Relaxed structures: CsRbAuP

Films of CsRbAuP with (010) faces were cut to different thicknesses. Each has the bulk's composition, and bare surfaces. Indices refer to the conventional cell of the ordered crystal (Ama2). The in-plane lattice was held at the bulk's, and all atoms relaxed.

CsRbAuP (Ama2), relaxed in r2SCAN+D4:
{"group": "Ama2", "cell": {"a": 6.528, "b": 7.616, "c": 10.573}, "sites": [["Au", "4a", 0, 0, 0.3256], ["Cs", "4b", 0.25, 0.3521, 0.4995], ["P", "4b", 0.25, 0.269, 0.8329], ["Rb", "4b", 0.25, 0.3503, 0.1579]]}

The (010) surface of CsRbAuP (Ama2), 7.6 Å film, relaxed in r2SCAN:
16
Lattice="10.6281 0 0 0 6.5967 0 0 0 20.3267" pbc="T T F"
Cs 4.76 4.948 6.166
Rb 9.664 4.948 6.856
P 2.035 4.948 8.09
Cs 4.698 1.649 8.625
P 6.91 4.948 8.864
Rb 9.507 1.649 9.151
Au 1.769 0.036 9.712
Au 1.769 3.263 9.712
Au 7.083 3.334 10.614
Au 7.083 6.561 10.614
Rb 4.193 4.948 11.176
P 1.596 1.649 11.463
Cs 10.012 4.948 11.702
P 7.349 1.649 12.237
Rb 4.35 1.649 13.471
Cs 10.074 1.649 14.161

The (010) surface of CsRbAuP (Ama2), 7.6 Å film, relaxed in PBEsol:
16
Lattice="10.4811 0 0 0 6.4179 0 0 0 20.3267" pbc="T T F"
Cs 4.784 4.813 6.235
Rb 9.476 4.813 6.849
P 1.992 4.813 7.923
Cs 4.731 1.604 8.69
P 6.811 4.813 8.968
Rb 9.276 1.604 9.181
Au 1.736 0.062 9.542
Au 1.736 3.147 9.542
Au 6.977 3.271 10.785
Au 6.977 6.356 10.785
Rb 4.035 4.813 11.146
P 1.571 1.604 11.359
Cs 9.972 4.813 11.636
P 7.233 1.604 12.403
Rb 4.236 1.604 13.478
Cs 10.024 1.604 14.091

The (010) surface of CsRbAuP (Ama2), 7.6 Å film, relaxed in r2SCAN+D4:
16
Lattice="10.5731 0 0 0 6.5272 0 0 0 20.3267" pbc="T T F"
Cs 4.742 4.895 6.143
Rb 9.613 4.895 6.835
P 2.03 4.895 8.075
Cs 4.678 1.632 8.598
P 6.869 4.895 8.847
Rb 9.451 1.632 9.129
Au 1.758 0.037 9.71
Au 1.758 3.226 9.71
Au 7.045 3.301 10.616
Au 7.045 6.49 10.616
Rb 4.164 4.895 11.198
P 1.583 1.632 11.479
Cs 9.964 4.895 11.728
P 7.317 1.632 12.252
Rb 4.326 1.632 13.492
Cs 10.028 1.632 14.184

The (010) surface of CsRbAuP (Ama2), 11.4 Å film, relaxed in r2SCAN:
24
Lattice="10.6281 0 0 0 6.5967 0 0 0 24.1198" pbc="T T F"
Rb 10.607 4.948 5.869
Cs 6.021 4.948 6.753
P 2.78 4.948 7.178
Au 1.79 0.016 8.502
Au 1.79 3.283 8.502
Cs 4.772 1.649 9.132
Rb 8.526 1.649 9.499
P 1.138 1.649 10.089
P 6.654 4.948 10.324
Cs 10.239 4.948 10.811
Rb 3.328 4.948 11.029
Au 6.681 0 12.06
Au 6.681 3.298 12.06
Rb 3.328 1.649 13.091
Cs 10.239 1.649 13.309
P 6.654 1.649 13.796
P 1.138 4.948 14.031
Rb 8.526 4.948 14.621
Cs 4.772 4.948 14.988
Au 1.79 3.314 15.618
Au 1.79 6.581 15.618
P 2.78 1.649 16.942
Cs 6.021 1.649 17.367
Rb 10.607 1.649 18.251

The (010) surface of CsRbAuP (Ama2), 11.4 Å film, relaxed in PBEsol:
24
Lattice="10.4811 0 0 0 6.4179 0 0 0 24.1198" pbc="T T F"
Rb 10.391 4.813 5.939
Cs 5.911 4.813 6.817
P 2.717 4.813 7.117
Au 1.765 0.023 8.497
Au 1.765 3.186 8.497
Cs 4.717 1.604 9.198
Rb 8.454 1.604 9.472
P 1.159 1.604 10.15
P 6.565 4.813 10.298
Cs 10.103 4.813 10.831
Rb 3.277 4.813 11.024
Au 6.611 0 12.06
Au 6.611 3.209 12.06
Rb 3.277 1.604 13.096
Cs 10.103 1.604 13.289
P 6.565 1.604 13.822
P 1.159 4.813 13.97
Rb 8.454 4.813 14.648
Cs 4.717 4.813 14.922
Au 1.765 3.232 15.623
Au 1.765 6.395 15.623
P 2.717 1.604 17.003
Cs 5.911 1.604 17.302
Rb 10.391 1.604 18.181

The (010) surface of CsRbAuP (Ama2), 11.4 Å film, relaxed in r2SCAN+D4:
24
Lattice="10.5731 0 0 0 6.5272 0 0 0 24.1198" pbc="T T F"
Rb 10.532 4.895 5.87
Cs 5.997 4.895 6.74
P 2.765 4.895 7.155
Au 1.776 0.015 8.5
Au 1.776 3.248 8.5
Cs 4.76 1.632 9.13
Rb 8.495 1.632 9.477
P 1.145 1.632 10.113
P 6.616 4.895 10.306
Cs 10.176 4.895 10.821
Rb 3.304 4.895 11.038
Au 6.649 0 12.06
Au 6.649 3.264 12.06
Rb 3.304 1.632 13.082
Cs 10.176 1.632 13.299
P 6.616 1.632 13.814
P 1.145 4.895 14.007
Rb 8.495 4.895 14.643
Cs 4.76 4.895 14.99
Au 1.776 3.279 15.62
Au 1.776 6.512 15.62
P 2.765 1.632 16.965
Cs 5.997 1.632 17.379
Rb 10.532 1.632 18.25

The (010) surface of CsRbAuP (Ama2), 15.2 Å film, relaxed in r2SCAN:
32
Lattice="10.6281 0 0 0 6.5967 0 0 0 27.9129" pbc="T T F"
Cs 3.797 4.948 5.836
Rb 8.391 4.948 6.847
P 0.922 4.948 7.231
Au 1.768 0.041 8.62
Au 1.768 3.257 8.62
Cs 5.547 1.649 9.08
Rb 9.461 1.649 9.336
P 7.212 4.948 10.084
P 2.323 1.649 10.283
Rb 3.828 4.948 10.886
Cs 0.052 4.948 11.119
Au 7.369 0.012 11.812
Au 7.369 3.286 11.812
Rb 3.967 1.649 13.239
Cs 0.385 1.649 13.337
P 7.436 1.649 13.558
P 2.122 4.948 14.355
Cs 5.699 4.948 14.576
Rb 9.281 4.948 14.674
Au 2.055 3.311 16.101
Au 2.055 6.584 16.101
Cs 5.366 1.649 16.794
Rb 9.142 1.649 17.027
P 7.637 4.948 17.63
P 1.898 1.649 17.829
Rb 4.147 4.948 18.577
Cs 0.233 4.948 18.833
Au 7.082 3.34 19.293
Au 7.082 6.555 19.293
P 6.236 1.649 20.682
Rb 3.077 1.649 21.066
Cs 9.111 1.649 22.077

The (010) surface of CsRbAuP (Ama2), 15.2 Å film, relaxed in PBEsol:
32
Lattice="10.4811 0 0 0 6.4179 0 0 0 27.9129" pbc="T T F"
Cs 3.707 4.813 5.883
Rb 8.221 4.813 6.9
P 0.863 4.813 7.212
Au 1.738 0.045 8.616
Au 1.738 3.164 8.616
Cs 5.475 1.604 9.133
Rb 9.321 1.604 9.351
P 7.131 4.813 10.108
P 2.301 1.604 10.314
Rb 3.789 4.813 10.895
Cs 0.071 4.813 11.124
Au 7.287 0.016 11.854
Au 7.287 3.193 11.854
Rb 3.934 1.604 13.232
Cs 0.392 1.604 13.309
P 7.35 1.604 13.627
P 2.11 4.813 14.286
Cs 5.633 4.813 14.604
Rb 9.174 4.813 14.681
Au 2.046 3.225 16.059
Au 2.046 6.402 16.059
Cs 5.312 1.604 16.788
Rb 9.029 1.604 17.018
P 7.541 4.813 17.599
P 1.89 1.604 17.805
Rb 4.081 4.813 18.562
Cs 0.234 4.813 18.78
Au 6.979 3.254 19.297
Au 6.979 6.373 19.297
P 6.103 1.604 20.701
Rb 2.98 1.604 21.013
Cs 8.947 1.604 22.03

The (010) surface of CsRbAuP (Ama2), 15.2 Å film, relaxed in r2SCAN+D4:
32
Lattice="10.5731 0 0 0 6.5272 0 0 0 27.9129" pbc="T T F"
Cs 3.783 4.895 5.841
Rb 8.333 4.895 6.825
P 0.907 4.895 7.227
Au 1.765 0.042 8.626
Au 1.765 3.221 8.626
Cs 5.512 1.632 9.064
Rb 9.402 1.632 9.323
P 7.181 4.895 10.062
P 2.316 1.632 10.309
Rb 3.821 4.895 10.907
Cs 0.057 4.895 11.127
Au 7.329 0.012 11.808
Au 7.329 3.251 11.808
Rb 3.946 1.632 13.249
Cs 0.381 1.632 13.332
P 7.398 1.632 13.569
P 2.111 4.895 14.344
Cs 5.667 4.895 14.58
Rb 9.232 4.895 14.664
Au 2.042 3.276 16.105
Au 2.042 6.515 16.105
Cs 5.344 1.632 16.786
Rb 9.107 1.632 17.006
P 7.603 4.895 17.604
P 1.894 1.632 17.851
Rb 4.115 4.895 18.59
Cs 0.226 4.895 18.849
Au 7.052 3.306 19.287
Au 7.052 6.485 19.287
P 6.194 1.632 20.686
Rb 3.047 1.632 21.088
Cs 9.069 1.632 22.072

The (010) surface of CsRbAuP (Ama2), 19.0 Å film, relaxed in r2SCAN:
40
Lattice="10.6281 0 0 0 6.5967 0 0 0 31.706" pbc="T T F"
Cs 3.542 4.948 5.714
Rb 8.166 4.948 6.934
P 0.709 4.948 7.201
Au 1.661 0.03 8.539
Au 1.661 3.268 8.539
Cs 5.57 1.649 9.143
Rb 9.413 1.649 9.352
P 2.322 1.649 10.143
P 7.125 4.948 10.247
Rb 3.713 4.948 10.829
Cs 10.615 4.948 11.08
Au 7.349 0.026 11.952
Au 7.349 3.272 11.952
Cs 0.405 1.649 13.211
Rb 4.025 1.649 13.161
P 7.469 1.649 13.721
P 2.059 4.948 14.12
Cs 5.583 4.948 14.693
Rb 9.209 4.948 14.714
Au 2.175 0 15.853
Au 2.175 3.298 15.853
Cs 5.583 1.649 17.013
Rb 9.209 1.649 16.992
P 2.059 1.649 17.586
P 7.469 4.948 17.985
Cs 0.405 4.948 18.495
Rb 4.025 4.948 18.545
Au 7.349 3.324 19.754
Au 7.349 6.571 19.754
Cs 10.615 1.649 20.626
Rb 3.713 1.649 20.877
P 7.125 1.649 21.459
P 2.322 4.948 21.564
Rb 9.413 4.948 22.354
Cs 5.57 4.948 22.563
Au 1.661 3.329 23.167
Au 1.661 6.566 23.167
P 0.709 1.649 24.505
Rb 8.166 1.649 24.772
Cs 3.542 1.649 25.992

The (010) surface of CsRbAuP (Ama2), 19.0 Å film, relaxed in PBEsol:
40
Lattice="10.4811 0 0 0 6.4179 0 0 0 31.706" pbc="T T F"
Cs 3.507 4.813 5.821
Rb 8.029 4.813 6.988
P 0.678 4.813 7.184
Au 1.632 0.035 8.554
Au 1.632 3.174 8.554
Cs 5.476 1.604 9.195
Rb 9.262 1.604 9.38
P 2.279 1.604 10.203
P 7.038 4.813 10.257
Rb 3.672 4.813 10.857
Cs 0.001 4.813 11.096
Au 7.257 0.03 11.98
Au 7.257 3.179 11.98
Cs 0.397 1.604 13.214
Rb 3.971 1.604 13.17
P 7.366 1.604 13.774
P 2.038 4.813 14.095
Cs 5.514 4.813 14.714
Rb 9.101 4.813 14.723
Au 2.148 0 15.853
Au 2.148 3.209 15.853
Cs 5.514 1.604 16.992
Rb 9.101 1.604 16.983
P 2.038 1.604 17.611
P 7.366 4.813 17.932
Cs 0.397 4.813 18.492
Rb 3.971 4.813 18.536
Au 7.257 3.239 19.726
Au 7.257 6.388 19.726
Cs 0.001 1.604 20.61
Rb 3.672 1.604 20.849
P 7.038 1.604 21.449
P 2.279 4.813 21.503
Rb 9.262 4.813 22.326
Cs 5.476 4.813 22.511
Au 1.632 3.244 23.152
Au 1.632 6.383 23.152
P 0.678 1.604 24.522
Rb 8.029 1.604 24.718
Cs 3.507 1.604 25.885

The (010) surface of CsRbAuP (Ama2), 19.0 Å film, relaxed in r2SCAN+D4:
40
Lattice="10.5731 0 0 0 6.5272 0 0 0 31.706" pbc="T T F"
Cs 3.521 4.895 5.724
Rb 8.102 4.895 6.923
P 0.687 4.895 7.197
Au 1.653 0.031 8.545
Au 1.653 3.233 8.545
Cs 5.536 1.632 9.123
Rb 9.348 1.632 9.352
P 2.313 1.632 10.166
P 7.093 4.895 10.232
Rb 3.703 4.895 10.849
Cs 10.564 4.895 11.087
Au 7.311 0.026 11.953
Au 7.311 3.237 11.953
Cs 0.402 1.632 13.207
Rb 4.007 1.632 13.166
P 7.434 1.632 13.738
P 2.059 4.895 14.104
Cs 5.563 4.895 14.704
Rb 9.173 4.895 14.719
Au 2.169 0 15.853
Au 2.169 3.264 15.853
Cs 5.563 1.632 17.002
Rb 9.173 1.632 16.987
P 2.059 1.632 17.602
P 7.434 4.895 17.968
Cs 0.402 4.895 18.499
Rb 4.007 4.895 18.541
Au 7.311 3.29 19.753
Au 7.311 6.501 19.753
Cs 10.564 1.632 20.619
Rb 3.703 1.632 20.857
P 7.093 1.632 21.474
P 2.313 4.895 21.54
Rb 9.348 4.895 22.354
Cs 5.536 4.895 22.583
Au 1.653 3.295 23.161
Au 1.653 6.496 23.161
P 0.687 1.632 24.509
Rb 8.102 1.632 24.783
Cs 3.521 1.632 25.982
